Computed properties of La3AlGa3 (Imm2)

This crystal was modelled from La3Ga4 (Immm) by replacing 25% of the Ga by Al in an ordered pattern.

How was it computed?
The DFT code relaxed the cell in r2SCAN, with the DFT code's soft PAW datasets, plane waves to 500 eV, Gaussian smearing of 0.1 eV. A copy was also relaxed with PBEsol and the machine-learned potential PET-MAD-S 1.6.

Computing times, on virtual CPUs of a shared AMD EPYC server
Method | k-points | One run
r2SCAN | 9×9×9 | 3.4 min on 1 CPU
PBEsol | 9×9×9 | 2.3 min on 1 CPU
PET-MAD-S 1.6 | n/a | under 1 s on 1 CPU
One run is the wall time to compute the 7-atom cell from scratch, at fixed geometry with those k-points, plus any analysis of its bands, orbitals and charges, which differs between methods.

The density of states is a broadened average over interpolated bands, and can be 20% or more from the value at the Fermi level itself.

Where are the atoms?
The crystal is orthorhombic (Imm2). Its primitive cell in extended XYZ format, in Å:
7
Lattice="-4.272 0 0 0 4.5555 0 2.136 -2.2777 -9.5949" pbc="T T T"
Al -2.136 2.278 -1.257
Ga 0 0 -8.337
Ga 0 2.278 -2.669
Ga -2.136 0 -6.916
La -2.136 2.278 -9.557
La 0 2.278 -6.084
La -2.136 0 -3.559

What does the calculation predict?
Formation energy (eV/atom): r2SCAN gives −0.689, PBEsol gives −0.586, PET-MAD-S 1.6 gives −0.683
Volume per atom (Å³): r2SCAN gives 26.68, PBEsol gives 25.46, PET-MAD-S 1.6 gives 26.39
Bulk modulus (GPa): r2SCAN gives 55, PBEsol gives 55, PET-MAD-S 1.6 gives 57
Density of states within 0.4 eV of E_F (states/eV per atom): r2SCAN gives 0.74, PBEsol gives 0.92
Shear modulus (GPa): r2SCAN gives 33, PBEsol gives 24, PET-MAD-S 1.6 gives 21

It has no band gap in r2SCAN, and the states at the Fermi level are mainly La d and Ga p.

What is known of its stability?
At 0 K, PBEsol finds no imaginary vibration at the zone centre. Its r2SCAN energy of mixing from La3Ga4 and La3Al4 in the Immm structure is −14 meV/atom.